Relaxed structures: Au6Cu5

Films of Au6Cu5 with (001) faces were cut to different thicknesses. Each has the bulk's composition, and bare surfaces. The in-plane lattice was held at the bulk's, and all atoms relaxed.

The (001) surface of Au6Cu5 (Immm), 5.9 Å film, relaxed in r2SCAN:
11
Lattice="6.8025 0 0 0 4.0703 0 0 0 17.2346" pbc="T T F"
Cu 0 0 6.469
Au 1.593 2.035 6.658
Au 5.209 2.035 6.658
Cu 3.401 0 6.792
Au 1.519 0 8.617
Au 5.283 0 8.617
Cu 3.401 2.035 8.617
Cu 3.401 0 10.443
Au 1.593 2.035 10.577
Au 5.209 2.035 10.577
Cu 0 0 10.766

The (001) surface of Au6Cu5 (Immm), 5.9 Å film, relaxed in PBEsol:
11
Lattice="6.9506 0 0 0 3.9696 0 0 0 17.2346" pbc="T T F"
Cu 0 0 6.497
Au 1.644 1.985 6.679
Au 5.307 1.985 6.679
Cu 3.475 0 6.848
Au 1.535 0 8.617
Au 5.415 0 8.617
Cu 3.475 1.985 8.617
Cu 3.475 0 10.386
Au 1.644 1.985 10.556
Au 5.307 1.985 10.556
Cu 0 0 10.737

The (001) surface of Au6Cu5 (Immm), 11.8 Å film, relaxed in r2SCAN:
22
Lattice="6.8025 0 0 0 4.0703 0 0 0 23.1525" pbc="T T F"
Cu 0 0 6.376
Au 1.584 2.035 6.581
Au 5.218 2.035 6.581
Cu 3.401 0 6.719
Au 1.513 0 8.544
Au 5.289 0 8.544
Cu 3.401 2.035 8.492
Cu 3.401 0 10.462
Au 1.631 2.035 10.504
Au 5.171 2.035 10.504
Cu 0 0 10.708
Cu 3.401 2.035 12.444
Au 1.77 0 12.649
Au 5.032 0 12.649
Cu 0 2.035 12.691
Au 1.888 2.035 14.609
Au 4.915 2.035 14.609
Cu 0 0 14.661
Cu 0 2.035 16.433
Au 1.817 0 16.571
Au 4.986 0 16.571
Cu 3.401 2.035 16.776

The (001) surface of Au6Cu5 (Immm), 11.8 Å film, relaxed in PBEsol:
22
Lattice="6.9506 0 0 0 3.9696 0 0 0 23.1525" pbc="T T F"
Cu 0 0 6.463
Au 1.642 1.985 6.663
Au 5.309 1.985 6.663
Cu 3.475 0 6.833
Au 1.526 0 8.594
Au 5.424 0 8.594
Cu 3.475 1.985 8.57
Cu 3.475 0 10.456
Au 1.665 1.985 10.535
Au 5.285 1.985 10.535
Cu 0 0 10.732
Cu 3.475 1.985 12.42
Au 1.81 0 12.618
Au 5.141 0 12.618
Cu 0 1.985 12.696
Cu 0 0 14.582
Au 1.949 1.985 14.558
Au 5.002 1.985 14.558
Cu 0 1.985 16.319
Au 1.833 0 16.49
Au 5.117 0 16.49
Cu 3.475 1.985 16.69

The (001) surface of Au6Cu5 (Immm), 17.8 Å film, relaxed in r2SCAN:
33
Lattice="6.8025 0 0 0 4.0703 0 0 0 29.0705" pbc="T T F"
Cu 0 0 6.284
Au 1.577 2.035 6.479
Au 5.226 2.035 6.479
Cu 3.401 0 6.605
Au 1.531 0 8.447
Au 5.271 0 8.447
Cu 3.401 2.035 8.392
Cu 3.401 0 10.37
Au 1.63 2.035 10.414
Au 5.172 2.035 10.414
Cu 0 0 10.605
Cu 3.401 2.035 12.373
Au 1.782 0 12.556
Au 5.02 0 12.556
Cu 0 2.035 12.582
Cu 0 0 14.535
Au 1.851 2.035 14.535
Au 4.951 2.035 14.535
Au 1.782 0 16.515
Au 5.02 0 16.515
Cu 0 2.035 16.489
Cu 3.401 2.035 16.698
Cu 0 0 18.465
Cu 3.401 0 18.7
Au 1.63 2.035 18.657
Au 5.172 2.035 18.657
Au 1.531 0 20.623
Au 5.271 0 20.623
Cu 3.401 2.035 20.678
Cu 3.401 0 22.465
Au 1.577 2.035 22.591
Au 5.226 2.035 22.591
Cu 0 0 22.786

The (001) surface of Au6Cu5 (Immm), 17.8 Å film, relaxed in PBEsol:
33
Lattice="6.9506 0 0 0 3.9696 0 0 0 29.0705" pbc="T T F"
Cu 0 0 6.445
Au 1.633 1.985 6.637
Au 5.317 1.985 6.637
Cu 3.475 0 6.791
Cu 3.475 1.985 8.54
Au 1.543 0 8.57
Au 5.407 0 8.57
Cu 3.475 0 10.438
Au 1.67 1.985 10.514
Au 5.281 1.985 10.514
Cu 0 0 10.697
Cu 3.475 1.985 12.413
Au 1.816 0 12.592
Au 5.135 0 12.592
Cu 0 1.985 12.651
Cu 0 0 14.535
Au 1.918 1.985 14.535
Au 5.033 1.985 14.535
Cu 0 1.985 16.42
Au 1.816 0 16.479
Au 5.135 0 16.479
Cu 3.475 1.985 16.657
Cu 0 0 18.374
Cu 3.475 0 18.633
Au 1.67 1.985 18.556
Au 5.281 1.985 18.556
Au 1.543 0 20.5
Au 5.407 0 20.5
Cu 3.475 1.985 20.531
Cu 3.475 0 22.28
Au 1.633 1.985 22.434
Au 5.317 1.985 22.434
Cu 0 0 22.626
